Relaxed structures: HfNbNi2Si4

In HfNbNi2Si4, a fraction x of the Hf atoms was replaced by Ta. Every composition used one cell of 16 atoms with 2 of these sites, and the atoms and the lattice relaxed.

HfNbNi2Si4 (P4mm), spin-polarized, relaxed in PBEsol:
{"group": "P4mm", "cell": {"a": 3.59, "c": 8.697}, "sites": [["Hf", "1a", 0, 0, 0.9989], ["Nb", "1b", 0.5, 0.5, 0.4674], ["Ni", "2c", 0, 0.5, 0.7292], ["Si", "1a", 0, 0, 0.5626], ["Si", "1b", 0.5, 0.5, 0.8902], ["Si", "2c", 0, 0.5, 0.24]]}

HfNbNi2Si4 (P4mm), spin-polarized, relaxed in HSE06 (doubtful):
{"group": "P4mm", "cell": {"a": 3.598, "c": 8.78}, "sites": [["Hf", "1b", 0.5, 0.5, 0.0008], ["Nb", "1a", 0, 0, 0.4671], ["Ni", "2c", 0, 0.5, 0.7283], ["Si", "1a", 0, 0, 0.8867], ["Si", "1b", 0.5, 0.5, 0.5627], ["Si", "2c", 0, 0.5, 0.2418]]}

HfTaNb2Ni4Si8 (I4mm), spin-polarized, relaxed in HSE06 (doubtful):
{"group": "I4mm", "cell": {"a": 5.059, "c": 17.35}, "sites": [["Hf", "2a", 0, 0, 0.4985], ["Nb", "4b", 0, 0.5, 0.2319], ["Ni", "8c", 0.2487, 0.2487, 0.8655], ["Si", "2a", 0, 0, 0.2824], ["Si", "2a", 0, 0, 0.7803], ["Si", "4b", 0, 0.5, 0.4476], ["Si", "8c", 0.2484, 0.2484, 0.1182], ["Ta", "2a", 0, 0, 0.0024]]}

TaNbNi2Si4 (P4mm), spin-polarized, relaxed in PBEsol:
{"group": "P4mm", "cell": {"a": 3.55, "c": 8.567}, "sites": [["Nb", "1a", 0, 0, 0.462], ["Ni", "2c", 0, 0.5, 0.7332], ["Si", "1a", 0, 0, 0.9021], ["Si", "1b", 0.5, 0.5, 0.5628], ["Si", "2c", 0, 0.5, 0.2317], ["Ta", "1b", 0.5, 0.5, 0.0009]]}

TaNbNi2Si4 (P4mm), spin-polarized, relaxed in HSE06 (doubtful):
{"group": "P4mm", "cell": {"a": 3.555, "c": 8.605}, "sites": [["Nb", "1a", 0, 0, 0.4611], ["Ni", "2c", 0, 0.5, 0.733], ["Si", "1a", 0, 0, 0.9009], ["Si", "1b", 0.5, 0.5, 0.5634], ["Si", "2c", 0, 0.5, 0.232], ["Ta", "1b", 0.5, 0.5, 0.0021]]}
